Crystal record: Zn2AlGa3Se4S4 (P222)

Zn2AlGa3Se4S4 was built from ZnGa2Se4 (P-42m) by making a 2 + 2 superlattice of Se and S (001) planes, then replacing 25% of the Ga by Al in an ordered pattern.

Method
PBEsol: plane-wave DFT (VASP), gave the structure
HSE06: hybrid DFT (VASP), at the PBEsol geometry
SevenNet-l3i5: machine-learned potential, relaxed for itself

Computing times, on virtual CPUs of a shared Intel Xeon server
Method | k-points | One run
PBEsol (VASP) | 5×5×2 | 4.4 min on 1 CPU
MS1 (VASP) | 5×5×2 | 4 min on 8 CPUs
HSE06 (VASP) | 3×3×1 | 2.8 min on 4 CPUs
SevenNet-l3i5 | n/a | under 1 s on 1 CPU
One run is the wall time to compute the 14-atom cell from scratch, at fixed geometry with those k-points, plus any analysis of its bands, orbitals and charges, which differs between methods.

The formation energy's elemental references include the S8 molecule.

Properties
Property | PBEsol | HSE06 | SevenNet-l3i5
Band gap (eV) | 1.52 | 2.64 | n/a
Formation energy (eV/atom) | −0.734 | n/a | −0.744
Volume per atom (Å³) | 21.74 | n/a | 23.05
Bulk modulus (GPa) | 52 | n/a | 46
Harmonic-mean electron mass (m_e) | 0.198 | n/a | n/a
Shear modulus (GPa) | 30 | n/a | 25

In PBEsol the gap is indirect; the valence edge is mainly Se p.

Stability
At 0 K, PBEsol finds no imaginary vibration at the zone centre. Its PBEsol energy of mixing from ZnGa2Se2S2 and ZnAl2Se2S2 in the P-42m structure is −9 meV/atom.

Structure
Orthorhombic, P222 (No. 16), with a = 5.288 Å, b = 5.301 Å, c = 10.859 Å
Zn 2q (0, 0, 0.2406)
Al 1b (1/2, 0, 0)
Ga 1f (1/2, 0, 1/2), 1c (0, 1/2, 0), 1g (0, 1/2, 1/2)
S 4u (0.737, 0.260, 0.1227)
Se 4u (0.273, 0.273, 0.3609)

Al has 4 S at 2.29 Å; Zn has 2 S at 2.34 and 2 Se at 2.43 Å.